Hexagonal Y3RhAl3Sn2 from first principles

Y3RhAl3Sn2 was derived from Y3CoAl3Sn2 (P-62m) by replacing Co by Rh.

Method
Our DFT code relaxed the cell in r2SCAN, with our DFT code's soft PAW datasets, plane waves to 500 eV, Gaussian smearing of 0.1 eV. A copy was also relaxed with the hybrid HSE06 (our DFT code) and PBEsol (our DFT code).

Computing times, on virtual CPUs of a shared AMD EPYC server
Method | k-points | One run
r2SCAN (our DFT code) | 5×5×7 | 51 s on 1 CPU
PBEsol (our DFT code) | 5×5×7 | 23 s on 1 CPU
MS2 (VASP) | 5×5×7 | not given
MS-B86bl (VASP) | 5×5×7 | not given
HSE06 (our DFT code) | 5×5×7 | 59 s on 4 CPUs
HSE12s (our DFT code) | 5×5×7 | 53 s on 4 CPUs
PBEsol+DMFT (w2dynamics) | 8×6×6 | not given
One run is the wall time to compute the 9-atom cell from scratch, at fixed geometry with those k-points, plus any analysis of its bands, orbitals and charges, which differs between methods. DMFT's k-points and times are for primitive cells, which can have fewer atoms, and one run covers its bands and all the iterations of its loop.

The resistivity is only the part that phonons cause in a perfect, ordered crystal, by the Boltzmann equation with harmonic phonons and no thermal expansion. In tests, half of 74 compounds measured 1.1 to 2 times r2SCAN's value, or 1.2 to 2.1 times PBEsol's, in part from their defects. A quarter measured more, carbides often several times as much, and a few about a third less than was computed. The mean over directions is the inverse of the mean conductivity, and is near a polycrystal's value. HSE06 tends to make a metal's bands too wide and its moments too large, so a GGA is often nearer to measurement.

Structure
The crystal is hexagonal, P-62m (No. 189), with a = 7.221 Å, c = 4.341 Å. Its sites are Al 3g (0, 0.7809, 1/2); Rh 1a (0, 0, 0); Y 3f (0, 0.3963, 0); Sn 2d (1/3, 2/3, 1/2).

Properties
Formation energy (eV/atom): r2SCAN gives −0.849, HSE06 gives −0.908, PBEsol gives −0.812
Volume per atom (Å³): r2SCAN gives 21.78, HSE06 gives 21.64, PBEsol gives 21.21
Resistivity from phonons at 300 K (mean over directions), in μΩ cm: r2SCAN gives 35.0, PBEsol gives 31.8
Bulk modulus (GPa): HSE06 gives 87, PBEsol gives 88

It has no band gap in r2SCAN. It has none in HSE06 or HSE12s either. Dynamical mean-field theory (PBEsol+DMFT in w2dynamics; U = 4.5 eV and J = 0.67 eV on Rh d) describes the paramagnet at 600 K. Such results depend on U and J. The paramagnet is a Fermi liquid. It has a mass enhancement of 1.0 and no large unscreened d moment.

Stability
At 0 K, r2SCAN finds no imaginary vibration in a supercell of 108 atoms.